Relaxed structures: LaYH2O4

One point defect at a time was put into LaYH2O4: O vacancy (site 1 of 4); H interstitial. The perfect cell has 32 atoms. Its lattice was held, and the atoms relaxed.

LaYH2O4 (Pm), relaxed in PBEsol (VASP):
{"group": "Pm", "cell": {"a": 4.341, "b": 3.742, "c": 6.159, "beta": 108.18}, "sites": [["H", "1a", 0.9987, 0, 0.1062], ["H", "1b", 0.0321, 0.5, 0.9574], ["La", "1a", 0.3253, 0, 0.6817], ["O", "1a", 0.7479, 0, 0.5185], ["O", "1a", 0.762, 0, 0.0646], ["O", "1b", 0.2213, 0.5, 0.4287], ["O", "1b", 0.2521, 0.5, 0.9461], ["Y", "1b", 0.6606, 0.5, 0.2968]]}

A neutral O vacancy (site 1 of 4) in LaYH2O4 (Pm), 32-atom cell, relaxed in PBEsol (VASP):
31
Lattice="-4.8518 -4.0679 3.7418 4.8518 4.0679 3.7418 -7.4644 4.2118 0" pbc="T T T"
H -0.633 0.057 0.935
O -3.496 1.039 0.935
O -0.727 1.03 0.935
La -5.054 2.737 0.935
H -5.903 -0.106 2.461
H -6.881 4.103 2.567
O -5.515 -0.941 2.811
O -2.37 -0.912 2.843
Y -2.251 1.42 2.816
Y -8.426 1.532 2.779
O -6.772 3.139 2.757
O -0.664 3.127 2.802
O 2.482 3.156 2.77
O -3.667 3.262 2.793
Y -3.574 5.6 2.833
H -1.052 3.962 3.151
La -3.868 -1.218 4.677
H -0.619 0.032 4.677
H -6.819 0.193 4.677
O -0.736 1.005 4.677
O -3.53 1.117 4.677
O -7.012 1.154 4.677
La 1.075 2.732 4.677
La -5.108 2.849 4.677
H -2.285 4.042 4.677
O -1.977 4.976 4.677
O -4.798 5.224 4.677
Y -2.251 1.42 6.539
O -6.772 3.139 6.597
O -3.667 3.262 6.561
H -6.881 4.103 6.787

A neutral H interstitial in LaYH2O4 (Pm), 32-atom cell, spin-polarized, relaxed in PBEsol (VASP):
33
Lattice="-4.8518 -4.0679 3.7418 4.8518 4.0679 3.7418 -7.4644 4.2118 0" pbc="T T T"
O -0.739 1.021 0.903
O -3.54 1.101 0.938
La -5.096 2.846 0.933
H -0.672 0.047 0.961
O -5.514 -0.94 2.806
O -2.367 -0.868 2.806
H -5.868 -0.028 2.806
Y -2.28 1.444 2.806
Y -8.443 1.517 2.806
O -6.822 3.138 2.806
O -0.674 3.131 2.806
O 2.513 3.225 2.806
O -3.681 3.271 2.806
H -1.045 4.036 2.806
H -7.025 4.104 2.806
H -6.036 5.387 2.806
Y -3.596 5.584 2.806
La -3.801 -1.275 4.684
H -0.672 0.047 4.651
H -6.837 0.096 4.68
O -0.739 1.021 4.709
O -6.89 1.073 4.687
O -3.54 1.101 4.674
O -9.689 1.167 4.659
La -5.096 2.846 4.679
La 1.051 2.793 4.67
H -1.985 4.164 4.674
O -2.038 5.141 4.667
O -4.837 5.235 4.695
Y -2.28 1.455 6.548
O -6.817 3.176 6.548
O -3.675 3.273 6.548
H -7.193 4.079 6.548
